Relaxed structures: Ru

In pure Ru, a fraction x of the Ru atoms was replaced by Fe. Every composition used one cell of 4 atoms, and the atoms and the lattice relaxed.

Ru (Cmcm), relaxed in PBEsol (VASP):
{"group": "Cmcm", "cell": {"a": 2.691, "b": 4.661, "c": 4.246}, "sites": [["Ru", "4c", 0, 0.333, 0.25]]}

Fe (Cmcm), relaxed in PBEsol (VASP) (doubtful):
{"group": "Cmcm", "cell": {"a": 2.429, "b": 4.205, "c": 3.836}, "sites": [["Fe", "4c", 0, 0.333, 0.25]]}
